Computed properties of Sr3CaSe8 (P2)

Sr3CaSe8 was derived from SrSe2 (C2/c) by replacing 25% of the Sr by Ca in an ordered pattern.

HSE06: hybrid DFT (our DFT code), gave the structure
r2SCAN: meta-GGA DFT (our DFT code), relaxed for itself
PET-OMat-S: machine-learned potential, relaxed for itself

Computing times, on virtual CPUs of a shared AMD EPYC server
Method | k-points | One run
HSE06 (our DFT code) | 5×3×3 | 76 s on 4 CPUs
r2SCAN (our DFT code) | 5×3×3 | 2.1 min on 1 CPU
SCAN (VASP) | 5×3×3 | not given
OFR2 (VASP) | 5×3×3 | not given
PBE0 (VASP) | 3×2×2 | not given
PET-OMat-S | n/a | under 1 s on 1 CPU
One run is the wall time to compute the 12-atom cell from scratch, at fixed geometry with those k-points, plus any analysis of its bands, orbitals and charges, which differs between methods.

The crystal is monoclinic (P2). Its primitive cell in extended XYZ format, in Å:
12
Lattice="0 4.7051 0 -4.3052 0 7.642 5.2469 0 7.6277" pbc="T T T"
Se -0.332 4.078 11.706
Se -0.747 1.819 4.104
Se 1.278 0.583 3.684
Se 1.73 2.92 11.219
Se -0.879 4.078 7.384
Se 3.842 1.819 7.345
Se 1.817 0.583 7.765
Se -2.941 2.92 7.871
Ca 1.547 2.971 5.724
Sr -3.229 0.593 5.732
Sr -0.605 1.701 9.545
Sr -1.076 4.165 1.911

At 0 K, PBEsol in our DFT code finds no imaginary vibration at the zone centre. Its HSE06 energy of mixing from SrSe2 and CaSe2 in the C2/c structure is +4 meV/atom.

Property | HSE06 | r2SCAN | PET-OMat-S
Band gap (eV) | 1.45 | 0.81 | n/a
Formation energy (eV/atom) | −1.447 | −1.521 | −1.302
Volume per atom (Å³) | 28.60 | 28.53 | 29.25
Bulk modulus (GPa) | n/a | n/a | 32
Harmonic-mean hole mass (m_e) | n/a | 1.02 | n/a
Shear modulus (GPa) | n/a | n/a | 14

In HSE06 the gap is nearly direct in this ordered cell. PBE0 typically makes a semiconductor's gap 0.5 eV too wide. The hybrid PBE0 in the program VASP disagrees on the band gap, giving 2.15 eV. Local-orbital AM05 in the program SIESTA disagrees on the band gap, giving 0.28 eV.